Relaxed structures: Y2MnPt3Al4

In Y2MnPt3Al4, one Al atom in 12 (site 2 of 3) was replaced by Cd or Tl. All runs used one cell of 30 atoms, in which the atoms and the lattice relaxed.

Y2MnPt3Al4 (C222), spin-polarized, relaxed in r2SCAN:
{"group": "C222", "cell": {"a": 5.856, "b": 5.86, "c": 10.715}, "sites": [["Al", "2c", 0, 0.5, 0.5], ["Al", "2d", 0, 0, 0.5], ["Al", "4k", 0.25, 0.25, 0.8632], ["Mn", "2a", 0, 0, 0], ["Pt", "2b", 0, 0.5, 0], ["Pt", "4k", 0.25, 0.25, 0.6337], ["Y", "4k", 0.25, 0.25, 0.2508]]}

Y2MnPt3Al4 (C222), spin-polarized, relaxed in PBEsol:
{"group": "C222", "cell": {"a": 5.759, "b": 5.77, "c": 10.72}, "sites": [["Al", "2c", 0, 0.5, 0.5], ["Al", "2d", 0, 0, 0.5], ["Al", "4k", 0.25, 0.25, 0.8669], ["Mn", "2a", 0, 0, 0], ["Pt", "2b", 0, 0.5, 0], ["Pt", "4k", 0.25, 0.25, 0.6372], ["Y", "4k", 0.25, 0.25, 0.2456]]}

Cd substituting for Al (site 2 of 3) in Y2MnPt3Al4 (C222), 1 in 12, spin-polarized, relaxed in r2SCAN:
{"group": "C222", "cell": {"a": 5.853, "b": 17.54, "c": 10.864}, "sites": [["Al", "2c", 0, 0.5, 0.5], ["Al", "4h", 0, 0.1658, 0.5], ["Al", "4h", 0, 0.3308, 0.5], ["Al", "4k", 0.25, 0.25, 0.1368], ["Al", "8l", 0.25, 0.0833, 0.8663], ["Cd", "2d", 0, 0, 0.5], ["Mn", "2a", 0, 0, 0], ["Mn", "4g", 0, 0.3323, 0], ["Pt", "2b", 0, 0.5, 0], ["Pt", "4g", 0, 0.1673, 0], ["Pt", "4k", 0.25, 0.25, 0.3654], ["Pt", "8l", 0.2302, 0.4112, 0.6411], ["Y", "4k", 0.25, 0.25, 0.7514], ["Y", "8l", 0.248, 0.0835, 0.2476]]}

Cd substituting for Al (site 2 of 3) in Y2MnPt3Al4 (C222), 1 in 12, spin-polarized, relaxed in PBEsol:
{"group": "C222", "cell": {"a": 5.752, "b": 17.266, "c": 10.871}, "sites": [["Al", "2c", 0, 0.5, 0.5], ["Al", "4h", 0, 0.1654, 0.5], ["Al", "4h", 0, 0.3312, 0.5], ["Al", "4k", 0.25, 0.25, 0.1342], ["Al", "8l", 0.2492, 0.4163, 0.8699], ["Cd", "2d", 0, 0, 0.5], ["Mn", "2a", 0, 0, 0], ["Mn", "4g", 0, 0.3319, 0], ["Pt", "2b", 0, 0.5, 0], ["Pt", "4g", 0, 0.1676, 0], ["Pt", "4k", 0.25, 0.25, 0.3622], ["Pt", "8l", 0.2305, 0.4114, 0.645], ["Y", "4k", 0.25, 0.25, 0.7552], ["Y", "8l", 0.2466, 0.083, 0.2436]]}

Tl substituting for Al (site 2 of 3) in Y2MnPt3Al4 (C222), 1 in 12, spin-polarized, relaxed in r2SCAN:
{"group": "C222", "cell": {"a": 5.885, "b": 17.652, "c": 10.805}, "sites": [["Al", "2c", 0, 0.5, 0.5], ["Al", "4h", 0, 0.1676, 0.5], ["Al", "4h", 0, 0.3301, 0.5], ["Al", "4k", 0.25, 0.25, 0.1359], ["Al", "8l", 0.2494, 0.0832, 0.8666], ["Mn", "2a", 0, 0, 0], ["Mn", "4g", 0, 0.3326, 0], ["Pt", "2b", 0, 0.5, 0], ["Pt", "4g", 0, 0.1673, 0], ["Pt", "4k", 0.25, 0.25, 0.3649], ["Pt", "8l", 0.227, 0.41, 0.6412], ["Tl", "2d", 0, 0, 0.5], ["Y", "4k", 0.25, 0.25, 0.7517], ["Y", "8l", 0.249, 0.0838, 0.247]]}

Tl substituting for Al (site 2 of 3) in Y2MnPt3Al4 (C222), 1 in 12, spin-polarized, relaxed in PBEsol:
{"group": "C222", "cell": {"a": 5.775, "b": 17.349, "c": 10.845}, "sites": [["Al", "2c", 0, 0.5, 0.5], ["Al", "4h", 0, 0.1673, 0.5], ["Al", "4h", 0, 0.3304, 0.5], ["Al", "4k", 0.25, 0.25, 0.1328], ["Al", "8l", 0.2495, 0.4166, 0.8699], ["Mn", "2a", 0, 0, 0], ["Mn", "4g", 0, 0.3325, 0], ["Pt", "2b", 0, 0.5, 0], ["Pt", "4g", 0, 0.1673, 0], ["Pt", "4k", 0.25, 0.25, 0.3613], ["Pt", "8l", 0.2271, 0.4101, 0.6452], ["Tl", "2d", 0, 0, 0.5], ["Y", "4k", 0.25, 0.25, 0.7566], ["Y", "8l", 0.2479, 0.0836, 0.2428]]}
